Computed properties of HfZr2TaSe8 (P2/m)

The starting structure is that of HfSe2 (P-3m1), with 1/2 of the Hf replaced by Zr and 1/4 of the Hf replaced by Ta in one ordered arrangement.

How was it computed?
PBE+D3(BJ): plane-wave DFT (VASP), gave the structure

Computing times, on virtual CPUs of a shared server
Method | k-points | One run
PBE+D3(BJ) (VASP) | 5×9×3 | 3.4 min on 4 CPUs
One run is the wall time to compute the 12-atom cell from scratch, at fixed geometry with those k-points, plus any analysis of its bands, orbitals and charges, which differs between methods.

The density of states is a broadened average over interpolated bands, and can be 20% or more from the value at the Fermi level itself. The k-mesh alone can make changes of about 3% in the density of states, so its trend here is hardly resolved.

What does the calculation predict?
Formation energy (eV/atom): PBE+D3(BJ) gives −1.181
Volume per atom (Å³): PBE+D3(BJ) gives 23.28
Density of states within 0.4 eV of E_F (states/eV per atom): PBE+D3(BJ) gives 0.28

It has no band gap in PBE+D3(BJ), and the states at the Fermi level are mainly Ta d and Se p.

Where are the atoms?
data_HfZr2TaSe8
_symmetry_space_group_name_H-M 'P2/m'
_symmetry_Int_Tables_number 10
_cell_length_a 6.326
_cell_length_b 3.644
_cell_length_c 12.116
_cell_angle_alpha 90
_cell_angle_beta 90.04
_cell_angle_gamma 90
loop_
_atom_site_label
_atom_site_fract_x
_atom_site_fract_y
_atom_site_fract_z
Se1 0.1669 0.5 0.3646
Se2 0.3264 0 0.1323
Se3 0.84 0.5 0.1316
Se4 0.3331 0 0.6356
Zr1 0 0 0.5
Zr2 0.5 0.5 0.5
Hf1 0.5 0.5 0
Ta1 0 0 0